Relaxed structures: Nb2VPt

In Nb2VPt, one V atom in 8 was replaced by Zr or Hf. All runs used one cell of 32 atoms, in which the atoms and the lattice relaxed.

Nb2VPt (P42/mmc), spin-polarized, relaxed in PBEsol:
{"group": "P4_2/mmc", "cell": {"a": 5.042, "c": 4.992}, "sites": [["Nb", "4j", 0, 0.2522, 0.5], ["Pt", "2c", 0, 0.5, 0], ["V", "2f", 0.5, 0.5, 0.25]]}

Zr substituting for V in Nb2VPt (P42/mmc), 1 in 8, spin-polarized, relaxed in PBEsol (doubtful):
{"group": "I-4m2", "cell": {"a": 10.138, "c": 10.037}, "sites": [["Nb", "16j", 0.1236, 0.2501, 0.3762], ["Nb", "16j", 0.1249, 0.2451, 0.876], ["Pt", "8i", 0, 0.2464, 0.6248], ["Pt", "8i", 0, 0.2515, 0.1265], ["V", "2a", 0, 0, 0], ["V", "2b", 0, 0, 0.5], ["V", "2c", 0, 0.5, 0.25], ["V", "4e", 0, 0, 0.2498], ["V", "4f", 0, 0.5, 0.0159], ["Zr", "2d", 0, 0.5, 0.75]]}

Zr substituting for V in Nb2VPt (P42/mmc), 1 in 8, spin-polarized, relaxed in r2SCAN (doubtful):
{"group": "I-4m2", "cell": {"a": 10.217, "c": 10.192}, "sites": [["Nb", "16j", 0.124, 0.2498, 0.376], ["Nb", "16j", 0.1257, 0.2448, 0.8759], ["Pt", "8i", 0, 0.2488, 0.1255], ["Pt", "8i", 0, 0.2497, 0.6252], ["V", "2a", 0, 0, 0], ["V", "2b", 0, 0, 0.5], ["V", "2c", 0, 0.5, 0.25], ["V", "4e", 0, 0, 0.25], ["V", "4f", 0, 0.5, 0.015], ["Zr", "2d", 0, 0.5, 0.75]]}

Hf substituting for V in Nb2VPt (P42/mmc), 1 in 8, spin-polarized, relaxed in PBEsol (doubtful):
{"group": "I-4m2", "cell": {"a": 10.129, "c": 10.041}, "sites": [["Hf", "2d", 0, 0.5, 0.75], ["Nb", "16j", 0.1236, 0.2499, 0.3762], ["Nb", "16j", 0.1248, 0.2457, 0.876], ["Pt", "8i", 0, 0.2476, 0.6251], ["Pt", "8i", 0, 0.2512, 0.1266], ["V", "2a", 0, 0, 0], ["V", "2b", 0, 0, 0.5], ["V", "2c", 0, 0.5, 0.25], ["V", "4e", 0, 0, 0.2499], ["V", "4f", 0, 0.5, 0.0165]]}
